Relaxed structures: Zr2PdAu

In Zr2PdAu, one Au atom in 8 was replaced by Cu, Cd or Hg. All runs used one cell of 32 atoms, in which the atoms and the lattice relaxed.

Zr2PdAu (P4/mmm), relaxed in r2SCAN:
{"group": "P4/mmm", "cell": {"a": 4.349, "c": 3.987}, "sites": [["Au", "1c", 0.5, 0.5, 0], ["Pd", "1a", 0, 0, 0], ["Zr", "2e", 0, 0.5, 0.5]]}

Zr2PdAu (P4/mmm), relaxed in r2SCAN+SOC:
{"group": "P4/mmm", "cell": {"a": 4.352, "c": 3.973}, "sites": [["Au", "1c", 0.5, 0.5, 0], ["Pd", "1a", 0, 0, 0], ["Zr", "2e", 0, 0.5, 0.5]]}

Zr2PdAu (P4/mmm), relaxed in HSE06:
{"group": "P4/mmm", "cell": {"a": 4.359, "c": 3.97}, "sites": [["Au", "1c", 0.5, 0.5, 0], ["Pd", "1a", 0, 0, 0], ["Zr", "2e", 0, 0.5, 0.5]]}

Cu substituting for Au in Zr2PdAu (P4/mmm), 1 in 8, relaxed in r2SCAN:
{"group": "I4/mmm", "cell": {"a": 8.689, "c": 15.868}, "sites": [["Au", "2a", 0, 0, 0], ["Au", "4c", 0, 0.5, 0], ["Au", "4d", 0, 0.5, 0.25], ["Au", "4e", 0, 0, 0.2508], ["Cu", "2b", 0, 0, 0.5], ["Pd", "8f", 0.25, 0.25, 0.25], ["Pd", "8h", 0.2483, 0.2483, 0.5], ["Zr", "16n", 0, 0.2472, 0.3775], ["Zr", "16n", 0, 0.2506, 0.1256]]}

Cu substituting for Au in Zr2PdAu (P4/mmm), 1 in 8, relaxed in PBEsol:
{"group": "I4/mmm", "cell": {"a": 8.555, "c": 15.88}, "sites": [["Au", "2a", 0, 0, 0], ["Au", "4c", 0, 0.5, 0], ["Au", "4d", 0, 0.5, 0.25], ["Au", "4e", 0, 0, 0.2504], ["Cu", "2b", 0, 0, 0.5], ["Pd", "8f", 0.25, 0.25, 0.25], ["Pd", "8h", 0.2492, 0.2492, 0.5], ["Zr", "16n", 0, 0.2471, 0.3775], ["Zr", "16n", 0, 0.2508, 0.1256]]}

Cu substituting for Au in Zr2PdAu (P4/mmm), 1 in 8, relaxed in r2SCAN+SOC:
{"group": "I4/mmm", "cell": {"a": 8.693, "c": 15.818}, "sites": [["Au", "2a", 0, 0, 0], ["Au", "4c", 0, 0.5, 0], ["Au", "4d", 0, 0.5, 0.25], ["Au", "4e", 0, 0, 0.251], ["Cu", "2b", 0, 0, 0.5], ["Pd", "8f", 0.25, 0.25, 0.25], ["Pd", "8h", 0.2486, 0.2486, 0.5], ["Zr", "16n", 0, 0.2474, 0.3774], ["Zr", "16n", 0, 0.2506, 0.1257]]}

Cu substituting for Au in Zr2PdAu (P4/mmm), 1 in 8, relaxed in HSE06:
{"group": "I4/mmm", "cell": {"a": 8.751, "c": 15.693}, "sites": [["Au", "2a", 0, 0, 0], ["Au", "4c", 0, 0.5, 0], ["Au", "4d", 0, 0.5, 0.25], ["Au", "4e", 0, 0, 0.2527], ["Cu", "2b", 0, 0, 0.5], ["Pd", "8f", 0.25, 0.25, 0.25], ["Pd", "8h", 0.2481, 0.2481, 0.5], ["Zr", "16n", 0, 0.2485, 0.3775], ["Zr", "16n", 0, 0.2496, 0.1257]]}

Cd substituting for Au in Zr2PdAu (P4/mmm), 1 in 8, relaxed in r2SCAN:
{"group": "I4/mmm", "cell": {"a": 8.687, "c": 16.063}, "sites": [["Au", "2a", 0, 0, 0], ["Au", "4c", 0, 0.5, 0], ["Au", "4d", 0, 0.5, 0.25], ["Au", "4e", 0, 0, 0.2519], ["Cd", "2b", 0, 0, 0.5], ["Pd", "8f", 0.25, 0.25, 0.25], ["Pd", "8h", 0.2463, 0.2463, 0.5], ["Zr", "16n", 0, 0.2477, 0.1245], ["Zr", "16n", 0, 0.2547, 0.3729]]}

Cd substituting for Au in Zr2PdAu (P4/mmm), 1 in 8, relaxed in PBEsol:
{"group": "I4/mmm", "cell": {"a": 8.55, "c": 16.074}, "sites": [["Au", "2a", 0, 0, 0], ["Au", "4c", 0, 0.5, 0], ["Au", "4d", 0, 0.5, 0.25], ["Au", "4e", 0, 0, 0.2509], ["Cd", "2b", 0, 0, 0.5], ["Pd", "8f", 0.25, 0.25, 0.25], ["Pd", "8h", 0.2476, 0.2476, 0.5], ["Zr", "16n", 0, 0.2483, 0.1245], ["Zr", "16n", 0, 0.2539, 0.3729]]}

Cd substituting for Au in Zr2PdAu (P4/mmm), 1 in 8, relaxed in r2SCAN+SOC:
{"group": "I4/mmm", "cell": {"a": 8.695, "c": 15.999}, "sites": [["Au", "2a", 0, 0, 0], ["Au", "4c", 0, 0.5, 0], ["Au", "4d", 0, 0.5, 0.25], ["Au", "4e", 0, 0, 0.2524], ["Cd", "2b", 0, 0, 0.5], ["Pd", "8f", 0.25, 0.25, 0.25], ["Pd", "8h", 0.2462, 0.2462, 0.5], ["Zr", "16n", 0, 0.2474, 0.1244], ["Zr", "16n", 0, 0.2552, 0.3728]]}

Cd substituting for Au in Zr2PdAu (P4/mmm), 1 in 8, relaxed in HSE06:
{"group": "I4/mmm", "cell": {"a": 8.762, "c": 15.84}, "sites": [["Au", "2b", 0, 0, 0.5], ["Au", "4c", 0, 0.5, 0], ["Au", "4d", 0, 0.5, 0.25], ["Au", "4e", 0, 0, 0.2462], ["Cd", "2a", 0, 0, 0], ["Pd", "8f", 0.25, 0.25, 0.25], ["Pd", "8h", 0.2447, 0.2447, 0], ["Zr", "16n", 0, 0.2465, 0.3756], ["Zr", "16n", 0, 0.2561, 0.1269]]}

Hg substituting for Au in Zr2PdAu (P4/mmm), 1 in 8, relaxed in r2SCAN:
{"group": "I4/mmm", "cell": {"a": 8.685, "c": 16.066}, "sites": [["Au", "2a", 0, 0, 0], ["Au", "4c", 0, 0.5, 0], ["Au", "4d", 0, 0.5, 0.25], ["Au", "4e", 0, 0, 0.2505], ["Hg", "2b", 0, 0, 0.5], ["Pd", "8f", 0.25, 0.25, 0.25], ["Pd", "8h", 0.2494, 0.2494, 0.5], ["Zr", "16n", 0, 0.2489, 0.1246], ["Zr", "16n", 0, 0.2529, 0.3732]]}

Hg substituting for Au in Zr2PdAu (P4/mmm), 1 in 8, relaxed in PBEsol:
{"group": "I4/mmm", "cell": {"a": 8.555, "c": 16.057}, "sites": [["Au", "2a", 0, 0, 0], ["Au", "4c", 0, 0.5, 0], ["Au", "4d", 0, 0.5, 0.25], ["Au", "4e", 0, 0, 0.2503], ["Hg", "2b", 0, 0, 0.5], ["Pd", "8f", 0.25, 0.25, 0.25], ["Pd", "8h", 0.2498, 0.2498, 0.5], ["Zr", "16n", 0, 0.249, 0.1247], ["Zr", "16n", 0, 0.2527, 0.3732]]}

Hg substituting for Au in Zr2PdAu (P4/mmm), 1 in 8, relaxed in r2SCAN+SOC:
{"group": "I4/mmm", "cell": {"a": 8.692, "c": 15.998}, "sites": [["Au", "2b", 0, 0, 0.5], ["Au", "4c", 0, 0.5, 0], ["Au", "4d", 0, 0.5, 0.25], ["Au", "4e", 0, 0, 0.2494], ["Hg", "2a", 0, 0, 0], ["Pd", "8f", 0.25, 0.25, 0.25], ["Pd", "8h", 0.2495, 0.2495, 0], ["Zr", "16n", 0, 0.2488, 0.3754], ["Zr", "16n", 0, 0.2529, 0.1268]]}

Hg substituting for Au in Zr2PdAu (P4/mmm), 1 in 8, relaxed in HSE06:
{"group": "I4/mmm", "cell": {"a": 8.738, "c": 15.902}, "sites": [["Au", "2b", 0, 0, 0.5], ["Au", "4c", 0, 0.5, 0], ["Au", "4d", 0, 0.5, 0.25], ["Au", "4e", 0, 0, 0.2494], ["Hg", "2a", 0, 0, 0], ["Pd", "8f", 0.25, 0.25, 0.25], ["Pd", "8h", 0.249, 0.249, 0], ["Zr", "16n", 0, 0.2486, 0.3756], ["Zr", "16n", 0, 0.253, 0.1268]]}
